Magnetic moments of Ba2ScMn3O7 (Pmmm)

The starting structure is that of YBa2Cu3O7 (Pmmm), with Cu replaced by Mn, and Y replaced by Sc.

Method
VASP relaxed the atoms and the lattice in PBE+U, with PBE PAW potentials (O, Sc_sv, Mn_pv, Ba_sv_GW), a 520 eV cutoff, Gaussian smearing of 0.05 eV, U = 3.9 eV on Mn d and 6×6×2 k-points along the computed cell's own vectors. r2SCAN was run once at that geometry, with no U, from the same starting spins. The spins are collinear and spin–orbit coupling is left out, so no moment has an orbital part. An atom's moment is the part within a sphere round it, so the atoms' moments needn't add up to the cell's. In a test, such moments on V to Ni lay typically 0.2 to 0.4 μB from measured ordered moments. In a test, a search of spin orders like the one below ended with antiparallel spins for three in four known antiferromagnets, and with parallel ones for seven in eight ferromagnets.

Computing times, on virtual CPUs of a shared Intel Xeon server
Method | k-points | Work | Runs | Total CPU time
PBE+U (VASP) | 6×6×2 | 1 cell of 13 atoms, relaxed | 9 | 7.5 h
r2SCAN (VASP) | 6×6×2 | 1 cell of 13 atoms, fixed geometry | 1 | 62 min
A total includes any relaxation, mostly from another method's geometry, and further runs for band edges, spin states, other properties or references, whose cells and meshes can differ.

A machine-learned potential finds that the relaxed structure, once disturbed, distorts and gains about 34 meV per atom or more. In a metal, r2SCAN tends to overstate moments. The PBE+U formation energy is against the pure elements, each relaxed by the same method but with no U on Mn. It includes the fitted corrections of Wang et al. (2021) that the Materials Project uses: −0.687 eV for each O and −1.668 eV for each Mn. In a test on known compounds, such values lay typically 0.05 eV per atom from measured enthalpies, and over 0.18 in one case of ten. It doesn't show whether the crystal is stable against other compounds.

Results
Property | Method and value
Net spin moment of the 13-atom cell | PBE+U gives 13.34 μB, r2SCAN gives 12.69 μB
Formation energy | PBE+U gives −2.588 eV/atom
Volume | PBE+U gives 14.03 Å³ per atom

In PBE+U the state given has parallel spins, and no gap or one of under 0.1 eV. Its spins started with sizes of 5 μB on Mn. The crystal was first relaxed from a start with parallel spins, and two other patterns of signs were then tried at that geometry. The first state is the one given. The nearest other had antiparallel spins that cancel, and lay 7 meV per atom of Mn above it. So small a difference leaves the true order open. The relaxation kept the symmetry of the atoms and their starting spins. Any distortions of under 0.02 Å were then averaged out. r2SCAN reached another spin state than PBE+U did.

Structure
The crystal is orthorhombic, Pmmm (No. 47), with a = 3.854 Å, b = 4.027 Å, c = 11.756 Å. These and the sites are of the conventional cell, and the computed one has 13 atoms.

Element | Site | Position | Spin moment in PBE+U (μB) | Spin moment in r2SCAN (μB)
O | 1e | 0, 1/2, 0 | −0.01 | 0.02
O | 2s | 1/2, 0, 0.3889 | 0.00 | 0.05
O | 2r | 0, 1/2, 0.3871 | 0.00 | 0.04
O | 2q | 0, 0, 0.1708 | 0.03 | 0.07
Sc | 1h | 1/2, 1/2, 1/2 | 0.04 | 0.03
Mn | 2q | 0, 0, 0.3523 | 4.30 | 4.14
Mn | 1a | 0, 0, 0 | 4.13 | 3.59
Ba | 2t | 1/2, 1/2, 0.1824 | 0.00 | −0.01